Relaxed structures: Cs5AgBr4

In Cs5AgBr4, every Br atom was replaced by Cl or I. Each began in the structure of Cs5AgBr4, and the atoms and the lattice relaxed within its symmetry.

Cs5AgBr4 (I4/mmm), relaxed in PBEsol+D3(BJ) (VASP):
{"group": "I4/mmm", "cell": {"a": 5.006, "c": 35.435}, "sites": [["Ag", "2b", 0, 0, 0.5], ["Br", "4e", 0, 0, 0.1001], ["Br", "4e", 0, 0, 0.2995], ["Cs", "2a", 0, 0, 0], ["Cs", "4e", 0, 0, 0.1999], ["Cs", "4e", 0, 0, 0.3989]]}

Cs5AgBr4 (I4/mmm), relaxed in r2SCAN-L (VASP):
{"group": "I4/mmm", "cell": {"a": 5.174, "c": 36.636}, "sites": [["Ag", "2b", 0, 0, 0.5], ["Br", "4e", 0, 0, 0.1007], ["Br", "4e", 0, 0, 0.2991], ["Cs", "2a", 0, 0, 0], ["Cs", "4e", 0, 0, 0.2002], ["Cs", "4e", 0, 0, 0.3976]]}

Cs5AgBr4 (I4/mmm), relaxed in r2SCAN+D4 (our DFT code):
{"group": "I4/mmm", "cell": {"a": 5.178, "c": 36.661}, "sites": [["Ag", "2b", 0, 0, 0.5], ["Br", "4e", 0, 0, 0.1005], ["Br", "4e", 0, 0, 0.2992], ["Cs", "2a", 0, 0, 0], ["Cs", "4e", 0, 0, 0.2001], ["Cs", "4e", 0, 0, 0.3981]]}

Cs5AgCl4 (I4/mmm), relaxed in PBEsol (our DFT code):
{"group": "I4/mmm", "cell": {"a": 4.937, "c": 34.95}, "sites": [["Ag", "2b", 0, 0, 0.5], ["Cl", "4e", 0, 0, 0.1014], ["Cl", "4e", 0, 0, 0.2986], ["Cs", "2a", 0, 0, 0], ["Cs", "4e", 0, 0, 0.2004], ["Cs", "4e", 0, 0, 0.3963]]}

Cs5AgCl4 (I4/mmm), relaxed in PBEsol+D3(BJ) (VASP):
{"group": "I4/mmm", "cell": {"a": 4.839, "c": 34.256}, "sites": [["Ag", "2b", 0, 0, 0.5], ["Cl", "4e", 0, 0, 0.1007], ["Cl", "4e", 0, 0, 0.2986], ["Cs", "2a", 0, 0, 0], ["Cs", "4e", 0, 0, 0.2], ["Cs", "4e", 0, 0, 0.3969]]}

Cs5AgCl4 (I4/mmm), relaxed in r2SCAN-L (VASP):
{"group": "I4/mmm", "cell": {"a": 4.989, "c": 35.306}, "sites": [["Ag", "2b", 0, 0, 0.5], ["Cl", "4e", 0, 0, 0.1017], ["Cl", "4e", 0, 0, 0.2982], ["Cs", "2a", 0, 0, 0], ["Cs", "4e", 0, 0, 0.2004], ["Cs", "4e", 0, 0, 0.3955]]}

Cs5AgI4 (I4/mmm), relaxed in PBEsol (our DFT code):
{"group": "I4/mmm", "cell": {"a": 5.383, "c": 38.03}, "sites": [["Ag", "2b", 0, 0, 0.5], ["Cs", "2a", 0, 0, 0], ["Cs", "4e", 0, 0, 0.2], ["Cs", "4e", 0, 0, 0.4012], ["I", "4e", 0, 0, 0.0997], ["I", "4e", 0, 0, 0.3005]]}

Cs5AgI4 (I4/mmm), relaxed in PBEsol+D3(BJ) (VASP):
{"group": "I4/mmm", "cell": {"a": 5.262, "c": 37.143}, "sites": [["Ag", "2b", 0, 0, 0.5], ["Cs", "2a", 0, 0, 0], ["Cs", "4e", 0, 0, 0.2003], ["Cs", "4e", 0, 0, 0.402], ["I", "4e", 0, 0, 0.0999], ["I", "4e", 0, 0, 0.3011]]}

Cs5AgI4 (I4/mmm), relaxed in r2SCAN-L (VASP):
{"group": "I4/mmm", "cell": {"a": 5.457, "c": 38.577}, "sites": [["Ag", "2b", 0, 0, 0.5], ["Cs", "2a", 0, 0, 0], ["Cs", "4e", 0, 0, 0.2], ["Cs", "4e", 0, 0, 0.4004], ["I", "4e", 0, 0, 0.1], ["I", "4e", 0, 0, 0.3002]]}

Cs5AgI4 (I4/mmm), relaxed in r2SCAN+D4 (our DFT code):
{"group": "I4/mmm", "cell": {"a": 5.459, "c": 38.567}, "sites": [["Ag", "2b", 0, 0, 0.5], ["Cs", "2a", 0, 0, 0], ["Cs", "4e", 0, 0, 0.2], ["Cs", "4e", 0, 0, 0.4011], ["I", "4e", 0, 0, 0.0998], ["I", "4e", 0, 0, 0.3005]]}

Cs5AgCl4 (I4/mmm), held on the lattice of Cs5AgBr4, relaxed in r2SCAN (our DFT code):
{"group": "I4/mmm", "cell": {"a": 5.203, "c": 36.842}, "sites": [["Ag", "2b", 0, 0, 0.5], ["Cl", "4e", 0, 0, 0.1035], ["Cl", "4e", 0, 0, 0.2981], ["Cs", "2a", 0, 0, 0], ["Cs", "4e", 0, 0, 0.2011], ["Cs", "4e", 0, 0, 0.3943]]}

Cs5AgCl4 (I4/mmm), held on the lattice of Cs5AgBr4, relaxed in PBEsol (our DFT code):
{"group": "I4/mmm", "cell": {"a": 5.11, "c": 36.185}, "sites": [["Ag", "2b", 0, 0, 0.5], ["Cl", "4e", 0, 0, 0.1035], ["Cl", "4e", 0, 0, 0.2983], ["Cs", "2a", 0, 0, 0], ["Cs", "4e", 0, 0, 0.201], ["Cs", "4e", 0, 0, 0.3946]]}

Cs5AgCl4 (I4/mmm), held on the lattice of Cs5AgBr4, relaxed in PBEsol+D3(BJ) (VASP):
{"group": "I4/mmm", "cell": {"a": 5.005, "c": 35.426}, "sites": [["Ag", "2b", 0, 0, 0.5], ["Cl", "4e", 0, 0, 0.1019], ["Cl", "4e", 0, 0, 0.2985], ["Cs", "2a", 0, 0, 0], ["Cs", "4e", 0, 0, 0.2005], ["Cs", "4e", 0, 0, 0.3959]]}

Cs5AgCl4 (I4/mmm), held on the lattice of Cs5AgBr4, relaxed in r2SCAN-L (VASP):
{"group": "I4/mmm", "cell": {"a": 5.174, "c": 36.635}, "sites": [["Ag", "2b", 0, 0, 0.5], ["Cl", "4e", 0, 0, 0.1038], ["Cl", "4e", 0, 0, 0.2979], ["Cs", "2a", 0, 0, 0], ["Cs", "4e", 0, 0, 0.2012], ["Cs", "4e", 0, 0, 0.3938]]}
